Relaxed structures: AlGaB4

The Ga and Al atoms of AlGaB4 were arranged in different patterns on the sites that they share. All patterns used one cell of 24 atoms with 8 of these sites, and the atoms and the lattice relaxed.

AlGaB4 (C2/m), relaxed in PBEsol (GPAW):
{"group": "C2/m", "cell": {"a": 6.067, "b": 13.459, "c": 6.065, "beta": 120.0}, "sites": [["Al", "2a", 0, 0, 0], ["Al", "2c", 0, 0, 0.5], ["Al", "4h", 0, 0.2509, 0.5], ["B", "8j", 0.1644, 0.1235, 0.8312], ["B", "8j", 0.1657, 0.1255, 0.3339], ["B", "8j", 0.1676, 0.3753, 0.8326], ["B", "8j", 0.1689, 0.3735, 0.3352], ["Ga", "2b", 0, 0.5, 0], ["Ga", "2d", 0, 0.5, 0.5], ["Ga", "4g", 0, 0.2508, 0]]}

AlGaB4 (Fddd), relaxed in PBEsol (GPAW):
{"group": "Fddd", "origin": 2, "cell": {"a": 6.067, "b": 10.504, "c": 13.471}, "sites": [["Al", "16g", 0.125, 0.125, 0.251], ["B", "16f", 0.125, 0.2909, 0.125], ["B", "16f", 0.125, 0.2924, 0.625], ["B", "32h", 0.1226, "7/24", 0.3739], ["Ga", "16g", 0.125, 0.125, 0.5007]]}

AlGaB4 (Fmm2), unstable to distortion according to a learned potential, relaxed in PBEsol (GPAW):
{"group": "Fmm2", "cell": {"a": 6.065, "b": 10.494, "c": 13.521}, "sites": [["Al", "4a", 0, 0, 0.2503], ["Al", "4a", 0, 0, 0.5019], ["Al", "8b", 0.25, 0.25, 0.252], ["B", "8c", 0, 0.1659, 0.3709], ["B", "8c", 0, 0.1665, 0.631], ["B", "8c", 0, 0.1668, 0.1335], ["B", "8c", 0, 0.1673, 0.872], ["B", "16e", 0.2475, 0.0834, 0.3731], ["B", "16e", 0.2499, 0.0834, 0.6297], ["Ga", "4a", 0, 0, 0.0007], ["Ga", "4a", 0, 0, 0.7524], ["Ga", "8b", 0.25, 0.25, 0.0019]]}
